Relaxed structures: Fe3Co5

In Fe3Co5, one Fe atom in 12 (site 1 of 3) was replaced by Cr, Mn or Mo. All runs used one cell of 32 atoms, in which the atoms and the lattice relaxed.

Fe3Co5 (P4mm), spin-polarized, relaxed in r2SCAN:
{"group": "P4mm", "cell": {"a": 2.819, "c": 11.36}, "sites": [["Co", "1a", 0, 0, 0.1226], ["Co", "1a", 0, 0, 0.3677], ["Co", "1a", 0, 0, 0.8735], ["Co", "1b", 0.5, 0.5, 0.2495], ["Co", "1b", 0.5, 0.5, 0.4938], ["Fe", "1a", 0, 0, 0.6168], ["Fe", "1b", 0.5, 0.5, 0.7497], ["Fe", "1b", 0.5, 0.5, 0]]}

Fe3Co5 (P4mm), spin-polarized, relaxed in PBEsol:
{"group": "P4mm", "cell": {"a": 2.782, "c": 11.229}, "sites": [["Co", "1a", 0, 0, 0.2487], ["Co", "1a", 0, 0, 0.4962], ["Co", "1b", 0.5, 0.5, 0.1211], ["Co", "1b", 0.5, 0.5, 0.3686], ["Co", "1b", 0.5, 0.5, 0.8729], ["Fe", "1a", 0, 0, 0.7479], ["Fe", "1a", 0, 0, 0.9999], ["Fe", "1b", 0.5, 0.5, 0.6183]]}

Cr substituting for Fe (site 1 of 3) in Fe3Co5 (P4mm), 1 in 12, spin-polarized, relaxed in r2SCAN:
{"group": "I4mm", "cell": {"a": 5.635, "c": 22.825}, "sites": [["Co", "2a", 0, 0, 0.2531], ["Co", "2a", 0, 0, 0.3743], ["Co", "2a", 0, 0, 0.7528], ["Co", "2a", 0, 0, 0.8759], ["Co", "4b", 0, 0.5, 0.2532], ["Co", "4b", 0, 0.5, 0.3753], ["Co", "8c", 0.2472, 0.2472, 0.4376], ["Co", "8c", 0.2476, 0.2476, 0.5641], ["Co", "8c", 0.2495, 0.2495, 0.8159], ["Cr", "2a", 0, 0, 0.0003], ["Fe", "2a", 0, 0, 0.1247], ["Fe", "2a", 0, 0, 0.5002], ["Fe", "2a", 0, 0, 0.6257], ["Fe", "4b", 0, 0.5, 0.0003], ["Fe", "4b", 0, 0.5, 0.1253], ["Fe", "8c", 0.2497, 0.2497, 0.1919]]}

Cr substituting for Fe (site 1 of 3) in Fe3Co5 (P4mm), 1 in 12, spin-polarized, relaxed in PBEsol (doubtful):
{"group": "I4mm", "cell": {"a": 5.577, "c": 22.283}, "sites": [["Co", "2a", 0, 0, 0.256], ["Co", "2a", 0, 0, 0.3661], ["Co", "2a", 0, 0, 0.7481], ["Co", "2a", 0, 0, 0.886], ["Co", "4b", 0, 0.5, 0.2532], ["Co", "4b", 0, 0.5, 0.3754], ["Co", "8c", 0.2319, 0.2319, 0.8168], ["Co", "8c", 0.2327, 0.2327, 0.4382], ["Co", "8c", 0.2487, 0.2487, 0.0636], ["Cr", "2a", 0, 0, 0.9942], ["Fe", "2a", 0, 0, 0.1258], ["Fe", "2a", 0, 0, 0.5043], ["Fe", "2a", 0, 0, 0.6267], ["Fe", "4b", 0, 0.5, 0.1261], ["Fe", "4b", 0, 0.5, 0.4986], ["Fe", "8c", 0.247, 0.247, 0.1912]]}

Mn substituting for Fe (site 1 of 3) in Fe3Co5 (P4mm), 1 in 12, spin-polarized, relaxed in r2SCAN:
{"group": "I4mm", "cell": {"a": 5.64, "c": 22.781}, "sites": [["Co", "2a", 0, 0, 0.2531], ["Co", "2a", 0, 0, 0.3746], ["Co", "2a", 0, 0, 0.7529], ["Co", "2a", 0, 0, 0.8757], ["Co", "4b", 0, 0.5, 0.2532], ["Co", "4b", 0, 0.5, 0.3752], ["Co", "8c", 0.2473, 0.2473, 0.4377], ["Co", "8c", 0.2477, 0.2477, 0.564], ["Co", "8c", 0.2497, 0.2497, 0.8159], ["Fe", "2a", 0, 0, 0.1248], ["Fe", "2a", 0, 0, 0.5002], ["Fe", "2a", 0, 0, 0.6255], ["Fe", "4b", 0, 0.5, 0.0002], ["Fe", "4b", 0, 0.5, 0.1253], ["Fe", "8c", 0.2497, 0.2497, 0.1918], ["Mn", "2a", 0, 0, 0.0004]]}

Mn substituting for Fe (site 1 of 3) in Fe3Co5 (P4mm), 1 in 12, spin-polarized, relaxed in PBEsol:
{"group": "I4mm", "cell": {"a": 5.557, "c": 22.551}, "sites": [["Co", "2a", 0, 0, 0.2546], ["Co", "2a", 0, 0, 0.372], ["Co", "2a", 0, 0, 0.749], ["Co", "2a", 0, 0, 0.8795], ["Co", "4b", 0, 0.5, 0.2519], ["Co", "4b", 0, 0.5, 0.3754], ["Co", "8c", 0.2399, 0.2399, 0.8154], ["Co", "8c", 0.2458, 0.2458, 0.439], ["Co", "8c", 0.2489, 0.2489, 0.564], ["Fe", "2a", 0, 0, 0.1258], ["Fe", "2a", 0, 0, 0.5007], ["Fe", "2a", 0, 0, 0.6264], ["Fe", "4b", 0, 0.5, 0.0001], ["Fe", "4b", 0, 0.5, 0.1262], ["Fe", "8c", 0.2482, 0.2482, 0.191], ["Mn", "2a", 0, 0, 0.0002]]}

Mo substituting for Fe (site 1 of 3) in Fe3Co5 (P4mm), 1 in 12, spin-polarized, relaxed in r2SCAN:
{"group": "I4mm", "cell": {"a": 5.671, "c": 22.782}, "sites": [["Co", "2a", 0, 0, 0.253], ["Co", "2a", 0, 0, 0.3731], ["Co", "2a", 0, 0, 0.7534], ["Co", "2a", 0, 0, 0.8744], ["Co", "4b", 0, 0.5, 0.2533], ["Co", "4b", 0, 0.5, 0.3744], ["Co", "8c", 0.2444, 0.2444, 0.4372], ["Co", "8c", 0.2468, 0.2468, 0.5646], ["Co", "8c", 0.2497, 0.2497, 0.8158], ["Fe", "2a", 0, 0, 0.1259], ["Fe", "2a", 0, 0, 0.5006], ["Fe", "2a", 0, 0, 0.627], ["Fe", "4b", 0, 0.5, 0.126], ["Fe", "4b", 0, 0.5, 0.4998], ["Fe", "8c", 0.2497, 0.2497, 0.1923], ["Mo", "2a", 0, 0, 0.999]]}

Mo substituting for Fe (site 1 of 3) in Fe3Co5 (P4mm), 1 in 12, spin-polarized, relaxed in PBEsol:
{"group": "I4mm", "cell": {"a": 5.6, "c": 22.299}, "sites": [["Co", "2a", 0, 0, 0.2558], ["Co", "2a", 0, 0, 0.3643], ["Co", "2a", 0, 0, 0.7483], ["Co", "2a", 0, 0, 0.8852], ["Co", "4b", 0, 0.5, 0.2532], ["Co", "4b", 0, 0.5, 0.3749], ["Co", "8c", 0.2281, 0.2281, 0.4373], ["Co", "8c", 0.232, 0.232, 0.8165], ["Co", "8c", 0.2497, 0.2497, 0.5644], ["Fe", "2a", 0, 0, 0.1267], ["Fe", "2a", 0, 0, 0.5051], ["Fe", "2a", 0, 0, 0.6278], ["Fe", "4b", 0, 0.5, 0.1268], ["Fe", "4b", 0, 0.5, 0.4983], ["Fe", "8c", 0.247, 0.247, 0.1916], ["Mo", "2a", 0, 0, 0.9938]]}
